Relaxed structures: NiC2N2S2

In NiC2N2S2, a fraction x of the S atoms was replaced by Se. Every composition used one cell of 7 atoms with 2 of these sites, and the atoms and the lattice relaxed.

NiC2N2S2 (C2/m), spin-polarized, relaxed in LDA+U (VASP):
{"group": "C2/m", "cell": {"a": 10.246, "b": 3.531, "c": 5.972, "beta": 107.71}, "sites": [["C", "4i", 0.2335, 0, 0.7862], ["N", "4i", 0.1303, 0, 0.8321], ["Ni", "2a", 0, 0, 0], ["S", "4i", 0.1193, 0.5, 0.2668]]}

NiC2N2S2 (C2/m), spin-polarized, relaxed in optB88-vdW (SIESTA):
{"group": "C2/m", "cell": {"a": 10.489, "b": 3.625, "c": 5.825, "beta": 99.44}, "sites": [["C", "4i", 0.2495, 0, 0.7818], ["N", "4i", 0.1427, 0, 0.8311], ["Ni", "2a", 0, 0, 0], ["S", "4i", 0.0984, 0.5, 0.2741]]}

NiC2N2SeS (Cm), spin-polarized, relaxed in LDA+U (VASP):
{"group": "Cm", "cell": {"a": 10.362, "b": 3.61, "c": 6.045, "beta": 105.83}, "sites": [["C", "2a", 0.2374, 0, 0.7906], ["C", "2a", 0.2684, 0.5, 0.2128], ["N", "2a", 0.1346, 0, 0.8359], ["N", "2a", 0.3675, 0.5, 0.1561], ["Ni", "2a", 0.4984, 0.5, 0.9912], ["S", "2a", 0.3836, 0, 0.736], ["Se", "2a", 0.1101, 0.5, 0.2774]]}

NiC2N2SeS (Cm), spin-polarized, relaxed in optB88-vdW (SIESTA):
{"group": "Cm", "cell": {"a": 10.61, "b": 3.72, "c": 5.965, "beta": 99.64}, "sites": [["C", "2a", 0.2483, 0, 0.7869], ["C", "2a", 0.2582, 0.5, 0.2191], ["N", "2a", 0.1427, 0, 0.8353], ["N", "2a", 0.3596, 0.5, 0.1555], ["Ni", "2a", 0.4979, 0.5, 0.9884], ["S", "2a", 0.3982, 0, 0.7287], ["Se", "2a", 0.0952, 0.5, 0.2862]]}

NiC2N2Se2 (C2/m), spin-polarized, relaxed in rVV10 (our DFT code):
{"group": "C2/m", "cell": {"a": 10.724, "b": 3.841, "c": 6.089, "beta": 99.3}, "sites": [["C", "4i", 0.2423, 0, 0.7875], ["N", "4i", 0.1433, 0, 0.8457], ["Ni", "2a", 0, 0, 0], ["Se", "4i", 0.0983, 0.5, 0.2813]]}

NiC2N2Se2 (C2/m), spin-polarized, relaxed in LDA+U (VASP):
{"group": "C2/m", "cell": {"a": 10.475, "b": 3.687, "c": 6.023, "beta": 101.92}, "sites": [["C", "4i", 0.2401, 0, 0.7904], ["N", "4i", 0.1399, 0, 0.8467], ["Ni", "2a", 0, 0, 0], ["Se", "4i", 0.1011, 0.5, 0.2769]]}
